Relaxed structures: Mg3ZnO4

Hydrostatic pressure was applied to Mg3ZnO4. The atoms and the lattice relaxed at each pressure.

Mg3ZnO4 (Pm-3m), relaxed in PBEsol+U (Quantum ESPRESSO):
{"group": "Pm-3m", "cell": {"a": 4.231}, "sites": [["Mg", "3c", 0, 0.5, 0.5], ["O", "1b", 0.5, 0.5, 0.5], ["O", "3d", 0, 0, 0.5], ["Zn", "1a", 0, 0, 0]]}

Mg3ZnO4 (Pm-3m), relaxed in SCAN+rVV10 (VASP):
{"group": "Pm-3m", "cell": {"a": 4.201}, "sites": [["Mg", "3c", 0, 0.5, 0.5], ["O", "1b", 0.5, 0.5, 0.5], ["O", "3d", 0, 0, 0.5], ["Zn", "1a", 0, 0, 0]]}

Mg3ZnO4 (Pm-3m), relaxed in HSE06 (VASP):
{"group": "Pm-3m", "cell": {"a": 4.224}, "sites": [["Mg", "3c", 0, 0.5, 0.5], ["O", "1b", 0.5, 0.5, 0.5], ["O", "3d", 0, 0, 0.5], ["Zn", "1a", 0, 0, 0]]}

Mg3ZnO4 (Pm-3m), at 5 GPa, relaxed in r2SCAN (VASP):
{"group": "Pm-3m", "cell": {"a": 4.181}, "sites": [["Mg", "3c", 0, 0.5, 0.5], ["O", "1b", 0.5, 0.5, 0.5], ["O", "3d", 0, 0, 0.5], ["Zn", "1a", 0, 0, 0]]}

Mg3ZnO4 (Pm-3m), at 5 GPa, relaxed in SCAN+rVV10 (VASP):
{"group": "Pm-3m", "cell": {"a": 4.168}, "sites": [["Mg", "3c", 0, 0.5, 0.5], ["O", "1b", 0.5, 0.5, 0.5], ["O", "3d", 0, 0, 0.5], ["Zn", "1a", 0, 0, 0]]}

Mg3ZnO4 (Pm-3m), at 5 GPa, relaxed in HSE06 (VASP):
{"group": "Pm-3m", "cell": {"a": 4.185}, "sites": [["Mg", "3c", 0, 0.5, 0.5], ["O", "1b", 0.5, 0.5, 0.5], ["O", "3d", 0, 0, 0.5], ["Zn", "1a", 0, 0, 0]]}

Mg3ZnO4 (Pm-3m), at 5 GPa, relaxed in LDA (SIESTA):
{"group": "Pm-3m", "cell": {"a": 4.152}, "sites": [["Mg", "3c", 0, 0.5, 0.5], ["O", "1b", 0.5, 0.5, 0.5], ["O", "3d", 0, 0, 0.5], ["Zn", "1a", 0, 0, 0]]}

Mg3ZnO4 (Pm-3m), at 10 GPa, relaxed in r2SCAN (VASP):
{"group": "Pm-3m", "cell": {"a": 4.147}, "sites": [["Mg", "3c", 0, 0.5, 0.5], ["O", "1b", 0.5, 0.5, 0.5], ["O", "3d", 0, 0, 0.5], ["Zn", "1a", 0, 0, 0]]}

Mg3ZnO4 (Pm-3m), at 10 GPa, relaxed in SCAN+rVV10 (VASP):
{"group": "Pm-3m", "cell": {"a": 4.135}, "sites": [["Mg", "3c", 0, 0.5, 0.5], ["O", "1b", 0.5, 0.5, 0.5], ["O", "3d", 0, 0, 0.5], ["Zn", "1a", 0, 0, 0]]}

Mg3ZnO4 (Pm-3m), at 10 GPa, relaxed in HSE06 (VASP):
{"group": "Pm-3m", "cell": {"a": 4.151}, "sites": [["Mg", "3c", 0, 0.5, 0.5], ["O", "1b", 0.5, 0.5, 0.5], ["O", "3d", 0, 0, 0.5], ["Zn", "1a", 0, 0, 0]]}

Mg3ZnO4 (Pm-3m), at 10 GPa, relaxed in LDA (SIESTA):
{"group": "Pm-3m", "cell": {"a": 4.119}, "sites": [["Mg", "3c", 0, 0.5, 0.5], ["O", "1b", 0.5, 0.5, 0.5], ["O", "3d", 0, 0, 0.5], ["Zn", "1a", 0, 0, 0]]}

Mg3ZnO4 (Pm-3m), at 15 GPa, relaxed in r2SCAN (VASP):
{"group": "Pm-3m", "cell": {"a": 4.117}, "sites": [["Mg", "3c", 0, 0.5, 0.5], ["O", "1b", 0.5, 0.5, 0.5], ["O", "3d", 0, 0, 0.5], ["Zn", "1a", 0, 0, 0]]}

Mg3ZnO4 (Pm-3m), at 15 GPa, relaxed in SCAN+rVV10 (VASP):
{"group": "Pm-3m", "cell": {"a": 4.106}, "sites": [["Mg", "3c", 0, 0.5, 0.5], ["O", "1b", 0.5, 0.5, 0.5], ["O", "3d", 0, 0, 0.5], ["Zn", "1a", 0, 0, 0]]}

Mg3ZnO4 (Pm-3m), at 15 GPa, relaxed in HSE06 (VASP):
{"group": "Pm-3m", "cell": {"a": 4.122}, "sites": [["Mg", "3c", 0, 0.5, 0.5], ["O", "1b", 0.5, 0.5, 0.5], ["O", "3d", 0, 0, 0.5], ["Zn", "1a", 0, 0, 0]]}

Mg3ZnO4 (Pm-3m), at 15 GPa, relaxed in LDA (SIESTA):
{"group": "Pm-3m", "cell": {"a": 4.09}, "sites": [["Mg", "3c", 0, 0.5, 0.5], ["O", "1b", 0.5, 0.5, 0.5], ["O", "3d", 0, 0, 0.5], ["Zn", "1a", 0, 0, 0]]}

Mg3ZnO4 (Pm-3m), at 20 GPa, relaxed in r2SCAN (VASP):
{"group": "Pm-3m", "cell": {"a": 4.089}, "sites": [["Mg", "3c", 0, 0.5, 0.5], ["O", "1b", 0.5, 0.5, 0.5], ["O", "3d", 0, 0, 0.5], ["Zn", "1a", 0, 0, 0]]}

Mg3ZnO4 (Pm-3m), at 20 GPa, relaxed in PBEsol+U (Quantum ESPRESSO):
{"group": "Pm-3m", "cell": {"a": 4.095}, "sites": [["Mg", "3c", 0, 0.5, 0.5], ["O", "1b", 0.5, 0.5, 0.5], ["O", "3d", 0, 0, 0.5], ["Zn", "1a", 0, 0, 0]]}

Mg3ZnO4 (Pm-3m), at 20 GPa, relaxed in SCAN+rVV10 (VASP):
{"group": "Pm-3m", "cell": {"a": 4.079}, "sites": [["Mg", "3c", 0, 0.5, 0.5], ["O", "1b", 0.5, 0.5, 0.5], ["O", "3d", 0, 0, 0.5], ["Zn", "1a", 0, 0, 0]]}

Mg3ZnO4 (Pm-3m), at 20 GPa, relaxed in HSE06 (VASP):
{"group": "Pm-3m", "cell": {"a": 4.093}, "sites": [["Mg", "3c", 0, 0.5, 0.5], ["O", "1b", 0.5, 0.5, 0.5], ["O", "3d", 0, 0, 0.5], ["Zn", "1a", 0, 0, 0]]}

Mg3ZnO4 (Pm-3m), at 20 GPa, relaxed in LDA (SIESTA):
{"group": "Pm-3m", "cell": {"a": 4.061}, "sites": [["Mg", "3c", 0, 0.5, 0.5], ["O", "1b", 0.5, 0.5, 0.5], ["O", "3d", 0, 0, 0.5], ["Zn", "1a", 0, 0, 0]]}
